Computed properties of LaScV2O8 (I-4m2)

This crystal was modelled from LaVO4 (I41/amd) by replacing 50% of the La by Sc in an ordered pattern.

Method
Structure relaxed by HSE06 in the program VASP. Relaxed separately: r2SCAN (VASP), PBEsol+U (Quantum ESPRESSO; U = 2.25 eV on V 3d with atomic projectors) and the machine-learned potential MACE-MPA-0.

Computing times, on virtual CPUs of a shared Intel Xeon server
Method | k-points | One run
HSE06 (VASP) | 2×2×2 | not given
r2SCAN (VASP) | 5×5×5 | not given
PBEsol+U (Quantum ESPRESSO) | 5×5×5 | not given
r2SCAN (GPAW) | 5×5×5 | 15 min on 4 CPUs
TASK (GPAW) | 5×5×5 | 13 min on 2 CPUs
TASK (VASP) | 5×5×5 | not given
r2SCANh (VASP) | 3×3×3 | not given
HSE06+BSE (VASP) | 5×5×5 | not given
MACE-MPA-0 | n/a | under 1 s on 1 CPU
One run is the wall time to compute the 12-atom cell from scratch, at fixed geometry with those k-points, plus any analysis of its bands, orbitals and charges, which differs between methods. Semilocal runs correct the energies, forces and stresses of HSE06 (VASP) for a coarse k-mesh, and a single run's time leaves them out. The time of a method with +BSE in its name includes its semilocal bands and screening, but not the run whose gap it borrows.

The HSE06 k-mesh is coarse, which can put its gap about 0.1 eV off.

Structure
Tetragonal, I-4m2 (No. 119), with a = 7.162 Å, c = 6.283 Å
O 8i (0, 0.191, 0.337), 8i (0.326, 0, 0.067)
V 2b (0, 0, 1/2), 2d (1/2, 0, 1/4)
Sc 2c (0, 1/2, 1/4)
La 2a (0, 0, 0)

La has 8 O at 2.37 to 2.52 Å; Sc has 8 O at 2.28 to 2.35 Å; V has 4 O at 1.70 to 1.71 Å.

Stability
At 0 K, PBEsol in the program GPAW finds no imaginary vibration at the zone centre, though MACE-MPA-0 finds a vibration that is very soft or unstable. Its HSE06 energy of mixing from LaVO4 and ScVO4 in the I41/amd structure is +64 meV/atom.

Properties
Property | Method and value
Band gap (eV) | HSE06 gives 4.36, r2SCAN gives 3.11, PBEsol+U gives 2.76
Formation energy (eV/atom) | HSE06 gives −3.070, r2SCAN gives −3.189
Volume per atom (Å³) | HSE06 gives 13.43, r2SCAN gives 13.50, PBEsol+U gives 13.30, MACE-MPA-0 gives 14.01
Bulk modulus (GPa) | HSE06 gives 129, r2SCAN gives 130
Harmonic-mean electron mass (m_e) | r2SCAN gives 1.203, PBEsol+U gives 1.174
Shear modulus (GPa) | HSE06 gives 44, r2SCAN gives 44

In HSE06 the gap is nearly direct; the valence edge is mainly O p; the conduction edge is mainly V d.